Relaxed structures: GeC

One point defect at a time was put into GeC: Ge vacancy (site 1 of 2); Ge vacancy (site 2 of 2); Cu interstitial. The perfect cell has 32 atoms. Its lattice was held, and the atoms relaxed.

A neutral Ge vacancy (site 1 of 2) in GeC (P63mc), 32-atom cell, spin-polarized, relaxed in r2SCAN:
{"group": "P3m1", "cell": {"a": 6.449, "c": 10.574}, "sites": [["C", "1a", 0, 0, 0.7347], ["C", "1b", "1/3", "2/3", 0.2561], ["C", "1c", "2/3", "1/3", 0.0006], ["C", "1c", "2/3", "1/3", 0.4994], ["C", "3d", 0.1666, 0.3331, 0.5013], ["C", "3d", 0.185, 0.37, 0.0058], ["C", "3d", 0.3332, 0.1666, 0.2494], ["C", "3d", 0.5005, 0.0011, 0.7487], ["Ge", "1b", "1/3", "2/3", 0.4408], ["Ge", "1c", "2/3", "1/3", 0.1874], ["Ge", "1c", "2/3", "1/3", 0.6856], ["Ge", "3d", 0.1669, 0.3338, 0.6892], ["Ge", "3d", 0.1676, 0.3351, 0.1883], ["Ge", "3d", 0.3327, 0.1664, 0.438], ["Ge", "3d", 0.5024, 0.0048, 0.9346]]}

A neutral Ge vacancy (site 1 of 2) in GeC (P63mc), 32-atom cell, spin-polarized, relaxed in PBEsol:
{"group": "P3m1", "cell": {"a": 6.445, "c": 10.566}, "sites": [["C", "1a", 0, 0, 0.0005], ["C", "1a", 0, 0, 0.499], ["C", "1b", "1/3", "2/3", 0.7397], ["C", "1c", "2/3", "1/3", 0.256], ["C", "3d", 0.0005, 0.5002, 0.5012], ["C", "3d", 0.1667, 0.3335, 0.2492], ["C", "3d", 0.3324, 0.1662, 0.748], ["C", "3d", 0.5188, 0.0376, 0.0054], ["Ge", "1a", 0, 0, 0.1873], ["Ge", "1a", 0, 0, 0.6853], ["Ge", "1c", "2/3", "1/3", 0.4415], ["Ge", "3d", 0.0024, 0.5012, 0.69], ["Ge", "3d", 0.1671, 0.3341, 0.4381], ["Ge", "3d", 0.3279, 0.1639, 0.9335], ["Ge", "3d", 0.5008, 0.0016, 0.1882]]}

A neutral Ge vacancy (site 2 of 2) in GeC (P63mc), 32-atom cell, spin-polarized, relaxed in r2SCAN:
{"group": "P3m1", "cell": {"a": 6.449, "c": 10.574}, "sites": [["C", "1a", 0, 0, 0.2504], ["C", "1b", "1/3", "2/3", 0.485], ["C", "1b", "1/3", "2/3", 0.9978], ["C", "1c", "2/3", "1/3", 0.7508], ["C", "3d", 0.1475, 0.2951, 0.7556], ["C", "3d", 0.334, 0.167, 0.4996], ["C", "3d", 0.3345, 0.1673, 0.0028], ["C", "3d", 0.5, 0.0001, 0.2496], ["Ge", "1a", 0, 0, 0.4379], ["Ge", "1b", "1/3", "2/3", 0.1872], ["Ge", "1c", "2/3", "1/3", 0.9395], ["Ge", "3d", 0.1651, 0.3302, 0.9383], ["Ge", "3d", 0.3338, 0.1669, 0.1885], ["Ge", "3d", 0.3381, 0.1691, 0.6845], ["Ge", "3d", 0.5003, 0.0005, 0.4383]]}

A neutral Ge vacancy (site 2 of 2) in GeC (P63mc), 32-atom cell, spin-polarized, relaxed in PBEsol:
{"group": "P3m1", "cell": {"a": 6.445, "c": 10.566}, "sites": [["C", "1a", 0, 0, 0.2501], ["C", "1b", "1/3", "2/3", 0.4907], ["C", "1b", "1/3", "2/3", 0.9976], ["C", "1c", "2/3", "1/3", 0.7506], ["C", "3d", 0.0002, 0.5001, 0.2495], ["C", "3d", 0.1461, 0.2922, 0.7555], ["C", "3d", 0.3342, 0.1671, 0.4986], ["C", "3d", 0.3346, 0.1673, 0.0027], ["Ge", "1a", 0, 0, 0.4377], ["Ge", "1b", "1/3", "2/3", 0.1875], ["Ge", "1c", "2/3", "1/3", 0.9394], ["Ge", "3d", 0.0029, 0.5015, 0.4389], ["Ge", "3d", 0.165, 0.3299, 0.9385], ["Ge", "3d", 0.3341, 0.167, 0.1889], ["Ge", "3d", 0.3389, 0.1694, 0.683]]}

A neutral Cu interstitial in GeC (P63mc), 32-atom cell, relaxed in r2SCAN:
{"group": "P3m1", "cell": {"a": 6.449, "c": 10.574}, "sites": [["C", "1a", 0, 0, 0.245], ["C", "1b", "1/3", "2/3", 0.4975], ["C", "1b", "1/3", "2/3", 0.9958], ["C", "1c", "2/3", "1/3", 0.7535], ["C", "3d", 0.0012, 0.5006, 0.2427], ["C", "3d", 0.1682, 0.3364, 0.7493], ["C", "3d", 0.3246, 0.1623, 0.4942], ["C", "3d", 0.3328, 0.1664, 0.997], ["Cu", "1c", "2/3", "1/3", 0.5603], ["Ge", "1a", 0, 0, 0.4304], ["Ge", "1b", "1/3", "2/3", 0.1802], ["Ge", "1b", "1/3", "2/3", 0.6845], ["Ge", "1c", "2/3", "1/3", 0.9385], ["Ge", "3d", 0.0128, 0.5064, 0.4267], ["Ge", "3d", 0.1668, 0.3336, 0.9366], ["Ge", "3d", 0.3208, 0.1604, 0.6908], ["Ge", "3d", 0.332, 0.166, 0.1828]]}

A neutral Cu interstitial in GeC (P63mc), 32-atom cell, relaxed in PBEsol:
{"group": "P3m1", "cell": {"a": 6.445, "c": 10.566}, "sites": [["C", "1a", 0, 0, 0.2451], ["C", "1b", "1/3", "2/3", 0.4977], ["C", "1b", "1/3", "2/3", 0.9957], ["C", "1c", "2/3", "1/3", 0.7532], ["C", "3d", 0.0011, 0.5005, 0.2425], ["C", "3d", 0.1684, 0.3368, 0.7494], ["C", "3d", 0.3251, 0.1625, 0.4944], ["C", "3d", 0.3328, 0.1664, 0.9968], ["Cu", "1c", "2/3", "1/3", 0.5602], ["Ge", "1a", 0, 0, 0.4306], ["Ge", "1b", "1/3", "2/3", 0.1801], ["Ge", "1b", "1/3", "2/3", 0.6846], ["Ge", "1c", "2/3", "1/3", 0.9385], ["Ge", "3d", 0.0129, 0.5064, 0.4265], ["Ge", "3d", 0.1669, 0.3337, 0.9367], ["Ge", "3d", 0.3206, 0.1603, 0.691], ["Ge", "3d", 0.3319, 0.1659, 0.1828]]}
